Relaxed structures: Cs2HgF6

One point defect at a time was put into Cs2HgF6: F vacancy; Cs interstitial. The perfect cell has 36 atoms. Its lattice was held, and the atoms relaxed.

Cs2HgF6 (Fm-3m), relaxed in PBEsol:
{"group": "Fm-3m", "cell": {"a": 9.075}, "sites": [["Cs", "8c", 0.25, 0.25, 0.25], ["F", "24e", 0, 0, 0.2288], ["Hg", "4a", 0, 0, 0]]}

A neutral F vacancy in Cs2HgF6 (Fm-3m), 36-atom cell, relaxed in PBEsol:
{"group": "P4mm", "cell": {"a": 9.075, "c": 9.075}, "sites": [["Cs", "4d", 0.2366, 0.2366, 0.7469], ["Cs", "4d", 0.258, 0.258, 0.2554], ["F", "1a", 0, 0, 0.2437], ["F", "1a", 0, 0, 0.7817], ["F", "1b", 0.5, 0.5, 0.2253], ["F", "2c", 0, 0.5, 0.2763], ["F", "2c", 0, 0.5, 0.7346], ["F", "4e", 0, 0.2292, 0.0109], ["F", "4e", 0, 0.2701, 0.5031], ["F", "4f", 0.231, 0.5, 0.5093], ["F", "4f", 0.2782, 0.5, 0.9627], ["Hg", "1a", 0, 0, 0.0145], ["Hg", "1b", 0.5, 0.5, 0.9779], ["Hg", "2c", 0, 0.5, 0.5055]]}

A neutral F vacancy in Cs2HgF6 (Fm-3m), 36-atom cell, relaxed in r2SCAN:
{"group": "P4mm", "cell": {"a": 9.098, "c": 9.098}, "sites": [["Cs", "4d", 0.2374, 0.2374, 0.746], ["Cs", "4d", 0.2576, 0.2576, 0.2551], ["F", "1a", 0, 0, 0.2437], ["F", "1a", 0, 0, 0.7804], ["F", "1b", 0.5, 0.5, 0.2267], ["F", "2c", 0, 0.5, 0.2762], ["F", "2c", 0, 0.5, 0.7331], ["F", "4e", 0, 0.2284, 0.0101], ["F", "4e", 0, 0.2704, 0.5017], ["F", "4f", 0.2313, 0.5, 0.5095], ["F", "4f", 0.2788, 0.5, 0.9667], ["Hg", "1a", 0, 0, 0.0137], ["Hg", "1b", 0.5, 0.5, 0.9802], ["Hg", "2c", 0, 0.5, 0.5046]]}

A neutral Cs interstitial in Cs2HgF6 (Fm-3m), 36-atom cell, relaxed in PBEsol:
37
Lattice="0 -9.0747 0 -9.0747 0 0 0 0 -9.0747" pbc="T T T"
F -0.005 -6.955 -9.071
F -2.48 -4.522 -9.067
F -2.13 -0.021 -9.07
F -4.506 -6.584 -8.682
F -9.073 -9.073 -6.97
Cs -6.925 -6.904 -6.961
F -4.558 -3.995 -7.022
Cs -6.92 -2.188 -7.015
Cs -2.191 -2.161 -6.979
Cs -2.117 -6.888 -6.926
F -4.525 -9.073 -6.584
F -0.053 -4.563 -6.601
F -5.228 -7.025 -4.563
F -7.019 -3.892 -4.624
F -0.457 -2.568 -4.552
F -6.521 -0.491 -4.566
F -2.562 -8.616 -4.526
F -8.627 -6.539 -4.54
F -2.065 -5.215 -4.467
Cs -4.542 -4.554 -4.546
Hg -0.004 -4.554 -4.546
F -3.856 -2.082 -4.528
Hg -4.542 -0.016 -4.546
F -9.031 -4.545 -2.491
F -4.559 -0.034 -2.508
Cs -6.966 -2.22 -2.166
Cs -6.893 -6.946 -2.113
Cs -2.164 -6.919 -2.077
F -4.526 -5.112 -2.07
Cs -2.159 -2.203 -2.131
F -0.011 -0.034 -2.122
F -4.578 -2.523 -0.41
F -6.603 -4.585 -0.025
Hg -4.542 -4.554 -0.009
F -0.004 -2.152 -0.021
F -6.954 -0.011 -0.022
Hg -0.004 -0.016 -0.009
